Relaxed structures: Sc2InGaO6

The Ga and In atoms of Sc2InGaO6 were arranged in different patterns on the sites that they share. All patterns used one cell of 20 atoms with 4 of these sites, and the atoms and the lattice relaxed.

Sc2InGaO6 (R-3), R-3 order with 0% unlike pairs, relaxed in PBEsol (VASP):
{"group": "R-3", "cell": {"a": 5.292, "c": 28.233}, "sites": [["Ga", "6c", 0, 0, 0.3231], ["In", "6c", 0, 0, 0.1793], ["O", "18f", 0.0106, 0.3013, 0.1224], ["O", "18f", 0.0157, 0.704, 0.3725], ["Sc", "6c", 0, 0, 0.0688], ["Sc", "6c", 0, 0, 0.425]]}
